Relaxed structures: TaNbC2

In TaNbC2, every Nb atom was replaced by Mo or Hf. Each began in the structure of TaNbC2, and the atoms and the lattice relaxed within its symmetry.

TaHfC2 (P-3m1), relaxed in r2SCAN (our DFT code):
{"group": "P-3m1", "cell": {"a": 3.2, "c": 5.594}, "sites": [["C", "2d", "1/3", "2/3", 0.2613], ["Hf", "1a", 0, 0, 0], ["Ta", "1b", 0, 0, 0.5]]}

TaHfC2 (P-3m1), held on the lattice of TaNbC2, relaxed in PBEsol (our DFT code):
{"group": "P-3m1", "cell": {"a": 3.111, "c": 5.521}, "sites": [["C", "2d", "1/3", "2/3", 0.2607], ["Hf", "1a", 0, 0, 0], ["Ta", "1b", 0, 0, 0.5]]}

TaHfC2 (P-3m1), held on the lattice of TaNbC2, relaxed in r2SCAN (our DFT code):
{"group": "P-3m1", "cell": {"a": 3.141, "c": 5.518}, "sites": [["C", "2d", "1/3", "2/3", 0.2607], ["Hf", "1a", 0, 0, 0], ["Ta", "1b", 0, 0, 0.5]]}

TaHfC2 (P-3m1), held on the lattice of TaNbC2, relaxed in PBE (CP2K):
{"group": "P-3m1", "cell": {"a": 3.138, "c": 5.561}, "sites": [["C", "2d", "1/3", "2/3", 0.261], ["Hf", "1a", 0, 0, 0], ["Ta", "1b", 0, 0, 0.5]]}
